Computed properties of Co2PtIr2Al3 (Pmm2)

This crystal was built from Co2PtNi2Al3 (Pmm2; itself made from NiAl by substitution) by replacing Ni by Ir.

Method
The geometry is from PBEsol (VASP, 500 eV cutoff) under symmetry constraints. Single-point runs followed with MS-PBEl (VASP) and r2SCAN (GPAW). Values from the machine-learned potential MACE-MPA-0 follow a separate relaxation.

Computing times, on virtual CPUs of a shared Intel Xeon server
Method | k-points | One run
PBEsol (VASP) | 13×9×5 | not given
MS-PBEl (VASP) | 13×9×5 | not given
r2SCAN (GPAW) | 13×9×5 | 11 min on 8 CPUs
MACE-MPA-0 | n/a | under 1 s on 1 CPU
One run is the wall time to compute the 8-atom cell from scratch, at fixed geometry with those k-points, plus any analysis of its bands, orbitals and charges, which differs between methods.

A machine-learned potential finds that this structure, once disturbed, distorts and gains at least 25 meV per atom. MS-PBEl is a meta-GGA “made simple”, meant for molecules on metals. The density of states is a broadened average over interpolated bands, and can be 20% or more from the value at the Fermi level itself. Bulk Co2PtIr2Al3 was computed with parallel spins. At its relaxed geometry under PBEsol, one antiparallel start ends about 50 meV per magnetic atom higher, and no other order was tried.

Structure
The crystal is orthorhombic (Pmm2). Its primitive cell in fractional coordinates:
a, b, c = 2.887, 4.255, 8.453 Å; α, β, γ = 90°, 90°, 90°
Al 0.5 0 0.2526
Al 0.5 0.5 0.4769
Al 0.5 0.5 0.9962
Co 0 0 0.0265
Co 0 0.5 0.2399
Ir 0 0 0.496
Ir 0 0.5 0.7275
Pt 0.5 0 0.7844

Stability
At 0 K, MACE-MPA-0 finds it unstable, with imaginary vibration at the zone centre (down to 37i cm⁻¹).

Properties
Formation energy (eV/atom): PBEsol gives −0.461, MACE-MPA-0 gives −0.476
Spin moment per atom (μB): PBEsol gives 0.17, MS-PBEl gives 0.19, r2SCAN gives 0.23
Volume per atom (Å³): PBEsol gives 12.98, MACE-MPA-0 gives 13.42
Density of states at E_F (states/eV per atom): PBEsol gives 0.58, MS-PBEl gives 0.43, r2SCAN gives 0.43

It has no band gap in PBEsol, and the states at the Fermi level are mainly Co d, Ir d and Pt d.